Relaxed structures: MnTi3C2As2

In MnTi3C2As2, one C atom in 8 (next to 3 Mn and 3 Ti) was replaced by B or N. All runs used one cell of 32 atoms, in which the atoms and the lattice relaxed.

B substituting for C (next to 3 Mn and 3 Ti) in MnTi3C2As2 (P3m1), 1 in 8, spin-polarized, relaxed in r2SCAN:
{"group": "P3m1", "cell": {"a": 6.408, "c": 11.563}, "sites": [["As", "1b", "1/3", "2/3", 0.8388], ["As", "1c", "2/3", "1/3", 0.326], ["As", "3d", 0.1661, 0.3322, 0.3192], ["As", "3d", 0.3319, 0.166, 0.8386], ["B", "1a", 0, 0, 0.1013], ["C", "1a", 0, 0, 0.5818], ["C", "3d", 0.5, 0.0001, 0.5818], ["C", "3d", 0.5005, 0.0011, 0.0918], ["Mn", "1b", "1/3", "2/3", 0.1801], ["Mn", "3d", 0.3457, 0.1729, 0.1802], ["Ti", "1b", "1/3", "2/3", 0.4838], ["Ti", "1c", "2/3", "1/3", 0.6798], ["Ti", "1c", "2/3", "1/3", 0.9962], ["Ti", "3d", 0.1667, 0.3333, 0.6799], ["Ti", "3d", 0.1692, 0.3385, 0.9964], ["Ti", "3d", 0.3322, 0.1661, 0.4841]]}

B substituting for C (next to 3 Mn and 3 Ti) in MnTi3C2As2 (P3m1), 1 in 8, spin-polarized, relaxed in PBEsol:
{"group": "P3m1", "cell": {"a": 6.294, "c": 11.54}, "sites": [["As", "1b", "1/3", "2/3", 0.8402], ["As", "1c", "2/3", "1/3", 0.3245], ["As", "3d", 0.1649, 0.3298, 0.3149], ["As", "3d", 0.3306, 0.1653, 0.839], ["B", "1a", 0, 0, 0.115], ["C", "1a", 0, 0, 0.5816], ["C", "3d", 0.5, 0.0001, 0.581], ["C", "3d", 0.5002, 0.0004, 0.0952], ["Mn", "1b", "1/3", "2/3", 0.1748], ["Mn", "3d", 0.3648, 0.1824, 0.1766], ["Ti", "1b", "1/3", "2/3", 0.4833], ["Ti", "1c", "2/3", "1/3", 0.6792], ["Ti", "1c", "2/3", "1/3", 0.9959], ["Ti", "3d", 0.1671, 0.3342, 0.6794], ["Ti", "3d", 0.1676, 0.3351, 0.0004], ["Ti", "3d", 0.3309, 0.1654, 0.4832]]}

N substituting for C (next to 3 Mn and 3 Ti) in MnTi3C2As2 (P3m1), 1 in 8, spin-polarized, relaxed in r2SCAN:
{"group": "P3m1", "cell": {"a": 6.397, "c": 11.534}, "sites": [["As", "1b", "1/3", "2/3", 0.8395], ["As", "1c", "2/3", "1/3", 0.3187], ["As", "3d", 0.1673, 0.3345, 0.3203], ["As", "3d", 0.3331, 0.1665, 0.8394], ["C", "1a", 0, 0, 0.5819], ["C", "3d", 0.0001, 0.5, 0.092], ["C", "3d", 0.5001, 0.0003, 0.582], ["Mn", "1b", "1/3", "2/3", 0.1786], ["Mn", "3d", 0.3353, 0.1677, 0.1807], ["N", "1a", 0, 0, 0.0853], ["Ti", "1b", "1/3", "2/3", 0.4841], ["Ti", "1c", "2/3", "1/3", 0.6805], ["Ti", "1c", "2/3", "1/3", 0.9988], ["Ti", "3d", 0.1661, 0.3322, 0.9999], ["Ti", "3d", 0.1668, 0.3336, 0.6802], ["Ti", "3d", 0.3329, 0.1665, 0.4842]]}

N substituting for C (next to 3 Mn and 3 Ti) in MnTi3C2As2 (P3m1), 1 in 8, spin-polarized, relaxed in PBEsol:
{"group": "P3m1", "cell": {"a": 6.28, "c": 11.522}, "sites": [["As", "1b", "1/3", "2/3", 0.8402], ["As", "1c", "2/3", "1/3", 0.3144], ["As", "3d", 0.1667, 0.3335, 0.3189], ["As", "3d", 0.3338, 0.1669, 0.8406], ["C", "1a", 0, 0, 0.5818], ["C", "3d", 0.0005, 0.5003, 0.0978], ["C", "3d", 0.5, 0, 0.5818], ["Mn", "1b", "1/3", "2/3", 0.1743], ["Mn", "3d", 0.3282, 0.1641, 0.1749], ["N", "1a", 0, 0, 0.0897], ["Ti", "1b", "1/3", "2/3", 0.4839], ["Ti", "1c", "2/3", "1/3", 0.0014], ["Ti", "1c", "2/3", "1/3", 0.6803], ["Ti", "3d", 0.1659, 0.3318, 0.0015], ["Ti", "3d", 0.1667, 0.3334, 0.6801], ["Ti", "3d", 0.3339, 0.167, 0.4838]]}
